Relaxed structures: HfSb2

In HfSb2, one Hf atom in 8 was replaced by Ti, Zr or Ta. All runs used one cell of 24 atoms, in which the atoms and the lattice relaxed.

HfSb2 (I4/mcm), relaxed in PBEsol:
{"group": "I4/mcm", "cell": {"a": 6.767, "c": 6.056}, "sites": [["Hf", "4a", 0, 0, 0.25], ["Sb", "8h", 0.1486, 0.3514, 0.5]]}

HfSb2 (I4/mcm), relaxed in HSE06:
{"group": "I4/mcm", "cell": {"a": 6.785, "c": 6.151}, "sites": [["Hf", "4a", 0, 0, 0.25], ["Sb", "8h", 0.147, 0.353, 0.5]]}

HfSb2 (I4/mcm), relaxed in HSE12s:
{"group": "I4/mcm", "cell": {"a": 6.78, "c": 6.167}, "sites": [["Hf", "4a", 0, 0, 0.25], ["Sb", "8h", 0.1468, 0.3532, 0.5]]}

Ti substituting for Hf in HfSb2 (I4/mcm), 1 in 8, relaxed in r2SCAN:
{"group": "I422", "cell": {"a": 9.614, "c": 12.271}, "sites": [["Hf", "2a", 0, 0, 0], ["Hf", "4c", 0, 0.5, 0], ["Hf", "4d", 0, 0.5, 0.25], ["Hf", "4e", 0, 0, 0.2536], ["Sb", "16k", 0.1014, 0.2479, 0.3779], ["Sb", "16k", 0.1026, 0.2497, 0.8744], ["Ti", "2b", 0, 0, 0.5]]}

Ti substituting for Hf in HfSb2 (I4/mcm), 1 in 8, relaxed in PBEsol:
{"group": "I422", "cell": {"a": 9.549, "c": 12.035}, "sites": [["Hf", "2a", 0, 0, 0], ["Hf", "4c", 0, 0.5, 0], ["Hf", "4d", 0, 0.5, 0.25], ["Hf", "4e", 0, 0, 0.2529], ["Sb", "16k", 0.1002, 0.2476, 0.378], ["Sb", "16k", 0.1017, 0.2498, 0.8746], ["Ti", "2b", 0, 0, 0.5]]}

Ti substituting for Hf in HfSb2 (I4/mcm), 1 in 8, relaxed in HSE06:
{"group": "I422", "cell": {"a": 9.575, "c": 12.211}, "sites": [["Hf", "2a", 0, 0, 0], ["Hf", "4c", 0, 0.5, 0], ["Hf", "4d", 0, 0.5, 0.25], ["Hf", "4e", 0, 0, 0.255], ["Sb", "16k", 0.1019, 0.2479, 0.3784], ["Sb", "16k", 0.1031, 0.2495, 0.8741], ["Ti", "2b", 0, 0, 0.5]]}

Ti substituting for Hf in HfSb2 (I4/mcm), 1 in 8, relaxed in HSE12s:
{"group": "I422", "cell": {"a": 9.571, "c": 12.233}, "sites": [["Hf", "2a", 0, 0, 0], ["Hf", "4c", 0, 0.5, 0], ["Hf", "4d", 0, 0.5, 0.25], ["Hf", "4e", 0, 0, 0.256], ["Sb", "16k", 0.1023, 0.2481, 0.3785], ["Sb", "16k", 0.1033, 0.2494, 0.874], ["Ti", "2b", 0, 0, 0.5]]}

Zr substituting for Hf in HfSb2 (I4/mcm), 1 in 8, relaxed in r2SCAN:
{"group": "I422", "cell": {"a": 9.637, "c": 12.378}, "sites": [["Hf", "2a", 0, 0, 0], ["Hf", "4c", 0, 0.5, 0], ["Hf", "4d", 0, 0.5, 0.25], ["Hf", "4e", 0, 0, 0.2495], ["Sb", "16k", 0.1024, 0.2505, 0.374], ["Sb", "16k", 0.1026, 0.2501, 0.8752], ["Zr", "2b", 0, 0, 0.5]]}

Zr substituting for Hf in HfSb2 (I4/mcm), 1 in 8, relaxed in PBEsol:
{"group": "I422", "cell": {"a": 9.571, "c": 12.134}, "sites": [["Hf", "2a", 0, 0, 0], ["Hf", "4c", 0, 0.5, 0], ["Hf", "4d", 0, 0.5, 0.25], ["Hf", "4e", 0, 0, 0.2495], ["Sb", "16k", 0.1013, 0.2503, 0.3741], ["Sb", "16k", 0.1016, 0.2502, 0.8752], ["Zr", "2b", 0, 0, 0.5]]}

Zr substituting for Hf in HfSb2 (I4/mcm), 1 in 8, relaxed in HSE06:
{"group": "I422", "cell": {"a": 9.598, "c": 12.313}, "sites": [["Hf", "2a", 0, 0, 0], ["Hf", "4c", 0, 0.5, 0], ["Hf", "4d", 0, 0.5, 0.25], ["Hf", "4e", 0, 0, 0.25], ["Sb", "16k", 0.1029, 0.2503, 0.3743], ["Sb", "16k", 0.103, 0.25, 0.875], ["Zr", "2b", 0, 0, 0.5]]}

Zr substituting for Hf in HfSb2 (I4/mcm), 1 in 8, relaxed in HSE12s:
{"group": "I422", "cell": {"a": 9.591, "c": 12.344}, "sites": [["Hf", "2a", 0, 0, 0], ["Hf", "4c", 0, 0.5, 0], ["Hf", "4d", 0, 0.5, 0.25], ["Hf", "4e", 0, 0, 0.2501], ["Sb", "16k", 0.1031, 0.2503, 0.3744], ["Sb", "16k", 0.1033, 0.25, 0.875], ["Zr", "2b", 0, 0, 0.5]]}

Ta substituting for Hf in HfSb2 (I4/mcm), 1 in 8, relaxed in r2SCAN:
{"group": "I422", "cell": {"a": 9.615, "c": 12.277}, "sites": [["Hf", "2a", 0, 0, 0], ["Hf", "4c", 0, 0.5, 0], ["Hf", "4d", 0, 0.5, 0.25], ["Hf", "4e", 0, 0, 0.2537], ["Sb", "16k", 0.1017, 0.2476, 0.3787], ["Sb", "16k", 0.1023, 0.25, 0.8748], ["Ta", "2b", 0, 0, 0.5]]}

Ta substituting for Hf in HfSb2 (I4/mcm), 1 in 8, relaxed in PBEsol:
{"group": "I422", "cell": {"a": 9.554, "c": 12.043}, "sites": [["Hf", "2a", 0, 0, 0], ["Hf", "4c", 0, 0.5, 0], ["Hf", "4d", 0, 0.5, 0.25], ["Hf", "4e", 0, 0, 0.2526], ["Sb", "16k", 0.1007, 0.2477, 0.3783], ["Sb", "16k", 0.1014, 0.2501, 0.8751], ["Ta", "2b", 0, 0, 0.5]]}

Ta substituting for Hf in HfSb2 (I4/mcm), 1 in 8, relaxed in HSE06:
{"group": "I422", "cell": {"a": 9.574, "c": 12.23}, "sites": [["Hf", "2a", 0, 0, 0], ["Hf", "4c", 0, 0.5, 0], ["Hf", "4d", 0, 0.5, 0.25], ["Hf", "4e", 0, 0, 0.254], ["Sb", "16k", 0.1021, 0.2475, 0.3791], ["Sb", "16k", 0.1029, 0.25, 0.8747], ["Ta", "2b", 0, 0, 0.5]]}

Ta substituting for Hf in HfSb2 (I4/mcm), 1 in 8, relaxed in HSE12s:
{"group": "I422", "cell": {"a": 9.568, "c": 12.255}, "sites": [["Hf", "2a", 0, 0, 0], ["Hf", "4c", 0, 0.5, 0], ["Hf", "4d", 0, 0.5, 0.25], ["Hf", "4e", 0, 0, 0.2543], ["Sb", "16k", 0.1024, 0.2475, 0.3794], ["Sb", "16k", 0.1032, 0.25, 0.8746], ["Ta", "2b", 0, 0, 0.5]]}
